SnHg2Zn3Se6 (C2)

This crystal was modelled from SnHg2Zn3Te6 (C2; itself made from HgTe by substitution) by replacing Te by Se.

Structure relaxed by PBEsol in the program VASP. Also run on that structure: the hybrid HSE06 (VASP).

Computing times, on virtual CPUs of a shared Intel Xeon server
Method | k-points | One run
PBEsol (VASP) | 5×5×5 | not given
r2SCAN (GPAW) | 5×5×5 | 6.7 min on 8 CPUs
TM (VASP) | 5×5×5 | not given
HSE06 (VASP) | 6×6×6 | not given
One run is the wall time to compute the 12-atom cell from scratch, at fixed geometry with those k-points, plus any analysis of its bands, orbitals and charges, which differs between methods. HSE06 (VASP) takes its exact exchange from every second k-point along each axis.

A machine-learned potential finds that this structure, once disturbed, distorts and gains at least 82 meV per atom. HSE06 tends to make a metal's bands too wide and its moments too large, so a GGA is often nearer to measurement. The density of states is a broadened average over interpolated bands, and can be 20% or more from the value at the Fermi level itself.

The crystal is monoclinic (C2). Its primitive cell in extended XYZ format, in Å:
12
Lattice="3.3869 -5.8507 -0.0038 3.3869 5.8507 -0.0038 -2.2652 0 6.382" pbc="T T T"
Zn 2.254 0.044 3.187
Zn 3.387 2.017 -0.004
Zn 2.254 -3.937 3.187
Sn 2.254 3.906 3.187
Se 4.414 0.156 1.723
Se 0.095 0.156 4.651
Se 1.197 -2.045 1.676
Se 3.311 -2.045 4.698
Se 1.259 1.874 1.566
Se 3.25 1.874 4.809
Hg 3.387 5.774 -0.004
Hg 3.387 -1.923 -0.004

Formation energy (eV/atom): PBEsol gives −0.322
Volume per atom (Å³): PBEsol gives 21.07
Density of states within 0.4 eV of E_F (states/eV per atom): PBEsol gives 0.17, HSE06 gives 0.12

It has no band gap in PBEsol. It has none in HSE06 either. The machine-learned potential SevenNet-0 has no result, as it relaxes the crystal to another structure.